Relaxed structures: Ta2C

In Ta2C, every Ta atom was replaced by Mo or W. Each began in the structure of Ta2C, and the atoms and the lattice relaxed within its symmetry.

Ta2C (P-3m1), relaxed in LAK (VASP):
{"group": "P-3m1", "cell": {"a": 3.134, "c": 4.99}, "sites": [["C", "1a", 0, 0, 0], ["Ta", "2d", "1/3", "2/3", 0.2527]]}

Mo2C (P-3m1), relaxed in SG4 (VASP):
{"group": "P-3m1", "cell": {"a": 3.029, "c": 4.627}, "sites": [["C", "1a", 0, 0, 0], ["Mo", "2d", "1/3", "2/3", 0.2509]]}

Mo2C (P-3m1), relaxed in LAK (VASP):
{"group": "P-3m1", "cell": {"a": 3.081, "c": 4.693}, "sites": [["C", "1a", 0, 0, 0], ["Mo", "2d", "1/3", "2/3", 0.2494]]}

Mo2C (P-3m1), relaxed in optB88-vdW (CP2K):
{"group": "P-3m1", "cell": {"a": 3.072, "c": 4.682}, "sites": [["C", "1a", 0, 0, 0], ["Mo", "2d", "1/3", "2/3", 0.2531]]}

W2C (P-3m1), relaxed in SG4 (VASP):
{"group": "P-3m1", "cell": {"a": 3.032, "c": 4.655}, "sites": [["C", "1a", 0, 0, 0], ["W", "2d", "1/3", "2/3", 0.2546]]}

W2C (P-3m1), relaxed in LAK (VASP):
{"group": "P-3m1", "cell": {"a": 3.077, "c": 4.68}, "sites": [["C", "1a", 0, 0, 0], ["W", "2d", "1/3", "2/3", 0.2541]]}

W2C (P-3m1), relaxed in optB88-vdW (CP2K):
{"group": "P-3m1", "cell": {"a": 3.056, "c": 4.69}, "sites": [["C", "1a", 0, 0, 0], ["W", "2d", "1/3", "2/3", 0.2561]]}

Mo2C (P-3m1), held on the lattice of Ta2C, relaxed in r2SCAN (our DFT code):
{"group": "P-3m1", "cell": {"a": 3.11, "c": 4.943}, "sites": [["C", "1a", 0, 0, 0], ["Mo", "2d", "1/3", "2/3", 0.241]]}

Mo2C (P-3m1), held on the lattice of Ta2C, relaxed in PBEsol (our DFT code):
{"group": "P-3m1", "cell": {"a": 3.095, "c": 4.921}, "sites": [["C", "1a", 0, 0, 0], ["Mo", "2d", "1/3", "2/3", 0.2404]]}

Mo2C (P-3m1), held on the lattice of Ta2C, relaxed in SG4 (VASP):
{"group": "P-3m1", "cell": {"a": 3.097, "c": 4.926}, "sites": [["C", "1a", 0, 0, 0], ["Mo", "2d", "1/3", "2/3", 0.2398]]}

Mo2C (P-3m1), held on the lattice of Ta2C, relaxed in LAK (VASP):
{"group": "P-3m1", "cell": {"a": 3.134, "c": 4.99}, "sites": [["C", "1a", 0, 0, 0], ["Mo", "2d", "1/3", "2/3", 0.2394]]}

Mo2C (P-3m1), held on the lattice of Ta2C, relaxed in optB88-vdW (CP2K):
{"group": "P-3m1", "cell": {"a": 3.118, "c": 4.956}, "sites": [["C", "1a", 0, 0, 0], ["Mo", "2d", "1/3", "2/3", 0.246]]}
